Relaxed structures: HfTi3O8

Biaxial strain was applied to HfTi3O8 in the (100) plane. Positive strain is tensile. Indices refer to the conventional cell of the ordered crystal (C2/m). On the tetragonal axes of the simpler crystal in which Ti and Hf aren't told apart, (100) is of the type {100}. The atoms and the rest of the lattice relaxed, so that the only stress is the imposed one.

HfTi3O8 (C2/m), relaxed in PBEsol (VASP):
{"group": "C2/m", "cell": {"a": 9.27, "b": 6.028, "c": 4.654, "beta": 90.38}, "sites": [["Hf", "2c", 0, 0, 0.5], ["O", "4i", 0.1523, 0, 0.18], ["O", "4i", 0.1554, 0.5, 0.2], ["O", "8j", 0.1002, 0.2629, 0.6993], ["Ti", "2d", 0, 0.5, 0.5], ["Ti", "4e", 0.25, 0.25, 0]]}

HfTi3O8 (C2/m), +1.5% biaxial strain in the (100) plane, relaxed in PBEsol (VASP):
{"group": "C2/m", "cell": {"a": 9.093, "b": 6.119, "c": 4.723, "beta": 90.43}, "sites": [["Hf", "2c", 0, 0, 0.5], ["O", "4i", 0.1497, 0, 0.1739], ["O", "4i", 0.1529, 0.5, 0.1949], ["O", "8j", 0.1025, 0.2626, 0.6936], ["Ti", "2d", 0, 0.5, 0.5], ["Ti", "4e", 0.25, 0.25, 0]]}

HfTi3O8 (C2/m), +3% biaxial strain in the (100) plane, relaxed in PBEsol (VASP):
{"group": "C2/m", "cell": {"a": 8.928, "b": 6.209, "c": 4.793, "beta": 90.48}, "sites": [["Hf", "2c", 0, 0, 0.5], ["O", "4i", 0.1481, 0, 0.1702], ["O", "4i", 0.1515, 0.5, 0.192], ["O", "8j", 0.1039, 0.2623, 0.6903], ["Ti", "2d", 0, 0.5, 0.5], ["Ti", "4e", 0.25, 0.25, 0]]}

HfTi3O8 (C2/m), +4.5% biaxial strain in the (100) plane, relaxed in PBEsol (VASP):
{"group": "C2/m", "cell": {"a": 8.769, "b": 6.299, "c": 4.863, "beta": 90.52}, "sites": [["Hf", "2c", 0, 0, 0.5], ["O", "4i", 0.1472, 0, 0.1682], ["O", "4i", 0.1508, 0.5, 0.1908], ["O", "8j", 0.1044, 0.262, 0.6886], ["Ti", "2d", 0, 0.5, 0.5], ["Ti", "4e", 0.25, 0.25, 0]]}

HfTi3O8 (C2/m), +4.5% biaxial strain in the (100) plane, other dimensions held, relaxed in PBEsol (VASP):
{"group": "C2/m", "cell": {"a": 9.27, "b": 6.299, "c": 4.863, "beta": 90.4}, "sites": [["Hf", "2c", 0, 0, 0.5], ["O", "4i", 0.1519, 0, 0.176], ["O", "4i", 0.1556, 0.5, 0.1926], ["O", "8j", 0.0999, 0.2621, 0.6928], ["Ti", "2d", 0, 0.5, 0.5], ["Ti", "4e", 0.25, 0.25, 0]]}
